NiN4 (P-1)

NiN4 was derived from FeN4 (P-1) by replacing Fe by Ni.

The geometry is from r2SCAN (our DFT code, 500 eV cutoff) under symmetry constraints. Values from PBEsol (our DFT code) and r2SCAN+rVV10 (our DFT code) follow a separate relaxation.

Computing times, on virtual CPUs of a shared AMD EPYC server
Method | k-points | One run
r2SCAN (our DFT code) | 14×11×10 | 3.3 min on 1 CPU
PBEsol (our DFT code) | 14×11×10 | 1.9 min on 1 CPU
rMS-RPBEl (VASP) | 14×11×10 | not given
r2SCAN+rVV10 (our DFT code) | 14×11×10 | 72 s on 2 CPUs
HSE06 (VASP) | 8×6×6 | not given
PBEsol+DMFT (w2dynamics) | 10×10×8 | not given
One run is the wall time to compute the 5-atom cell from scratch, at fixed geometry with those k-points, plus any analysis of its bands, orbitals and charges, which differs between methods. DMFT's k-points and times are for primitive cells, which can have fewer atoms, and one run covers its bands and all the iterations of its loop.

The cell's proportions changed by 98% as it relaxed. To within 0.02 Å, the relaxed crystal has the higher symmetry Cmmm. In a test of crystals so near a higher symmetry, about one in twenty had stopped over 1 meV per atom short of its minimum. r2SCAN tends to overstate a metal's moments. The density of states is a broadened average over interpolated bands, and can be 20% or more from the value at the Fermi level itself. The spins were started parallel, and another order may lie lower.

{"space_group": "P-1 (No. 2)", "abc_angstrom": [3.144, 3.723, 4.543], "angles": [65.81, 89.93, 89.94], "sites": [["N", "2i", 0, 0.5002, 0.353], ["N", "2i", 0.0001, 0.1468, 0.353], ["Ni", "1a", 0, 0, 0]]}

Property | Method and value
Formation energy (eV/atom) | r2SCAN gives 0.462, PBEsol gives 0.324, r2SCAN+rVV10 gives 0.398
Spin moment per atom (μB) | r2SCAN gives 0.13, PBEsol gives 0.09, r2SCAN+rVV10 gives 0.14
Volume per atom (Å³) | r2SCAN gives 9.70, PBEsol gives 9.71, r2SCAN+rVV10 gives 9.35
Bulk modulus (GPa) | r2SCAN gives 93, PBEsol gives 95
Density of states at E_F (states/eV per atom) | r2SCAN gives 0.30, PBEsol gives 0.36, r2SCAN+rVV10 gives 0.31
Shear modulus (GPa) | r2SCAN gives 59, PBEsol gives 65

It has no band gap in r2SCAN, and the states at the Fermi level are mainly Ni d and N p. Local-orbital PBEsol in the program SIESTA has no result, as it relaxes the crystal to another structure. The hybrid HSE06 in our DFT code has no result, as its electronic state failed the program's own checks. Dynamical mean-field theory (PBEsol+DMFT in w2dynamics; U = 8.9 eV and J = 0.93 eV on Ni d; a static U of 6 eV on N p) describes the paramagnet at 600 K. Such results depend on U and J, and some true Mott insulators stay metals. The paramagnet is a metal whose quasiparticles are damped, so its mass enhancement is rough. It has a mass enhancement of 2.2 and no large unscreened d moment.

At 0 K, PBEsol finds no imaginary vibration at the zone centre. In r2SCAN it is unstable against its elements.